Relaxed structures: Pb2SiGeN4

Biaxial strain was applied to Pb2SiGeN4 in the (0001) plane. Positive strain is tensile. The atoms and the rest of the lattice relaxed, so that the only stress is the imposed one.

Pb2SiGeN4 (P3m1), unstable to distortion according to a learned potential, relaxed in PBE+D3(BJ):
{"group": "P3m1", "cell": {"a": 3.182, "c": 14.392}, "sites": [["Ge", "1a", 0, 0, 0.2678], ["N", "1a", 0, 0, 0.3957], ["N", "1a", 0, 0, 0.8885], ["N", "1c", "2/3", "1/3", 0.2261], ["N", "1c", "2/3", "1/3", 0.7361], ["Pb", "1c", "2/3", "1/3", 0.4867], ["Pb", "1c", "2/3", "1/3", 0.98], ["Si", "1a", 0, 0, 0.769]]}

Pb2SiGeN4 (P3m1), -1% biaxial strain in the (0001) plane, relaxed in PBE+D3(BJ):
{"group": "P3m1", "cell": {"a": 3.15, "c": 14.421}, "sites": [["Ge", "1a", 0, 0, 0.268], ["N", "1a", 0, 0, 0.3955], ["N", "1a", 0, 0, 0.8882], ["N", "1c", "2/3", "1/3", 0.2256], ["N", "1c", "2/3", "1/3", 0.7357], ["Pb", "1c", "2/3", "1/3", 0.4873], ["Pb", "1c", "2/3", "1/3", 0.9805], ["Si", "1a", 0, 0, 0.7691]]}

Pb2SiGeN4 (P3m1), +1% biaxial strain in the (0001) plane, relaxed in PBE+D3(BJ):
{"group": "P3m1", "cell": {"a": 3.213, "c": 14.357}, "sites": [["Ge", "1a", 0, 0, 0.2675], ["N", "1a", 0, 0, 0.3958], ["N", "1a", 0, 0, 0.8888], ["N", "1c", "2/3", "1/3", 0.2265], ["N", "1c", "2/3", "1/3", 0.7365], ["Pb", "1c", "2/3", "1/3", 0.4862], ["Pb", "1c", "2/3", "1/3", 0.9796], ["Si", "1a", 0, 0, 0.769]]}

Pb2SiGeN4 (P3m1), +2% biaxial strain in the (0001) plane, relaxed in PBE+D3(BJ):
{"group": "P3m1", "cell": {"a": 3.245, "c": 14.32}, "sites": [["Ge", "1a", 0, 0, 0.2673], ["N", "1a", 0, 0, 0.3961], ["N", "1a", 0, 0, 0.8891], ["N", "1c", "2/3", "1/3", 0.2269], ["N", "1c", "2/3", "1/3", 0.7368], ["Pb", "1c", "2/3", "1/3", 0.4857], ["Pb", "1c", "2/3", "1/3", 0.9792], ["Si", "1a", 0, 0, 0.7689]]}

Pb2SiGeN4 (P3m1), +2% biaxial strain in the (0001) plane, other dimensions held, relaxed in PBE+D3(BJ):
{"group": "P3m1", "cell": {"a": 3.245, "c": 14.392}, "sites": [["Ge", "1a", 0, 0, 0.2677], ["N", "1a", 0, 0, 0.3959], ["N", "1a", 0, 0, 0.8889], ["N", "1c", "2/3", "1/3", 0.2275], ["N", "1c", "2/3", "1/3", 0.7373], ["Pb", "1c", "2/3", "1/3", 0.485], ["Pb", "1c", "2/3", "1/3", 0.9785], ["Si", "1a", 0, 0, 0.7692]]}
